Monoclinic Zr5CN4 from first principles

The starting structure is that of ZrN (Fm-3m), with 1/5 of the N replaced by C in one ordered arrangement.

How was it computed?
The geometry is from PBEsol (VASP, 520 eV cutoff) under symmetry constraints. Values from the machine-learned potential MACE-MPA-0 and LAK (VASP) follow a separate relaxation.

Computing times, on virtual CPUs of a shared server
Method | k-points | Work | Runs | Total CPU time
PBEsol (VASP) | 10×10×10 | 5 cells of 10 atoms, relaxed | 21 | 5.7 h
LAK (VASP) | 10×10×10 | 2 cells of 10 atoms, relaxed | 10 | 8.6 h
MACE-MPA-0 | n/a | 5 cells of 10 atoms, relaxed, some with phonons and elastic constants | 92 | 1.9 min
This crystal was computed as one of a series. A total includes any relaxation, mostly from another method's geometry, and further runs for band edges, spin states, other properties or references, whose cells and meshes can differ.

The formation energy's elemental references include diamond-cubic C. The density of states is a broadened average over interpolated bands, and can be 20% or more from the value at the Fermi level itself. The k-mesh alone can make changes of about 3% in the density of states, so its trend here is hardly resolved.

Where are the atoms?
The crystal is monoclinic (C2/m). Its primitive cell in fractional coordinates:
a, b, c = 3.238, 5.609, 7.241 Å; α, β, γ = 75.06°, 102.92°, 106.78°
C 0 0.5 0.5
N 0.4009 0.703 0.0988
N 0.5991 0.297 0.9012
N 0.8007 0.8969 0.7045
N 0.1993 0.1031 0.2955
Zr 0.3994 0.2015 0.5972
Zr 0.6006 0.7985 0.4028
Zr 0.8033 0.4048 0.2018
Zr 0 0 0
Zr 0.1967 0.5952 0.7982

What does the calculation predict?
Method | Formation energy (eV/atom) | Volume per atom (Å³) | Bulk modulus (GPa) | Density of states at E_F (states/eV per atom)
PBEsol | −1.789 | 12.01 | n/a | 0.30
MACE-MPA-0 | −1.614 | 12.37 | 249 | n/a
LAK | n/a | 12.59 | n/a | 0.29

It has no band gap in PBEsol, and the states at the Fermi level are mainly Zr d.

What is known of its stability?
At 0 K, MACE-MPA-0 finds no imaginary vibration in a supercell of 80 atoms.